Relaxed structures: Bi4AsTe4I

Biaxial strain was applied to Bi4AsTe4I in the (100) plane. Positive strain is tensile. Indices refer to the conventional cell of the ordered crystal (C2/m). On the hexagonal axes of the simpler crystal in which As and I aren't told apart, (100) is of the type {0001}. The atoms and the rest of the lattice relaxed, so that the only stress is the imposed one.

Bi4AsTe4I (C2/m), relaxed in PBE+D3(BJ) (VASP):
{"group": "C2/m", "cell": {"a": 20.059, "b": 4.334, "c": 7.619, "beta": 96.14}, "sites": [["As", "2a", 0, 0, 0], ["Bi", "4i", 0.0929, 0.5, 0.1743], ["Bi", "4i", 0.102, 0, 0.723], ["I", "2d", 0, 0.5, 0.5], ["Te", "4i", 0.1796, 0, 0.3912], ["Te", "4i", 0.1905, 0.5, 0.8939]]}

Bi4AsTe4I (C2/m), +1% biaxial strain in the (100) plane, relaxed in PBE+D3(BJ) (VASP):
{"group": "C2/m", "cell": {"a": 19.827, "b": 4.377, "c": 7.695, "beta": 96.29}, "sites": [["As", "2a", 0, 0, 0], ["Bi", "4i", 0.0934, 0.5, 0.1747], ["Bi", "4i", 0.1018, 0, 0.7238], ["I", "2d", 0, 0.5, 0.5], ["Te", "4i", 0.1797, 0, 0.3921], ["Te", "4i", 0.1906, 0.5, 0.8936]]}

Bi4AsTe4I (C2/m), +2% biaxial strain in the (100) plane, relaxed in PBE+D3(BJ) (VASP):
{"group": "C2/m", "cell": {"a": 19.599, "b": 4.42, "c": 7.771, "beta": 96.43}, "sites": [["As", "2a", 0, 0, 0], ["Bi", "4i", 0.0938, 0.5, 0.1748], ["Bi", "4i", 0.1018, 0, 0.7244], ["I", "2d", 0, 0.5, 0.5], ["Te", "4i", 0.1797, 0, 0.3928], ["Te", "4i", 0.1907, 0.5, 0.8932]]}

Bi4AsTe4I (C2/m), +3% biaxial strain in the (100) plane, relaxed in PBE+D3(BJ) (VASP):
{"group": "C2/m", "cell": {"a": 19.375, "b": 4.463, "c": 7.847, "beta": 96.58}, "sites": [["As", "2a", 0, 0, 0], ["Bi", "4i", 0.0941, 0.5, 0.175], ["Bi", "4i", 0.1016, 0, 0.725], ["I", "2d", 0, 0.5, 0.5], ["Te", "4i", 0.1797, 0, 0.3934], ["Te", "4i", 0.1908, 0.5, 0.893]]}

Bi4AsTe4I (C2/m), +3% biaxial strain in the (100) plane, other dimensions held, relaxed in PBE+D3(BJ) (VASP):
{"group": "C2/m", "cell": {"a": 20.062, "b": 4.463, "c": 7.848, "beta": 96.29}, "sites": [["As", "2a", 0, 0, 0], ["Bi", "4i", 0.092, 0.5, 0.1739], ["Bi", "4i", 0.101, 0, 0.7241], ["I", "2d", 0, 0.5, 0.5], ["Te", "4i", 0.1758, 0, 0.39], ["Te", "4i", 0.1873, 0.5, 0.8934]]}
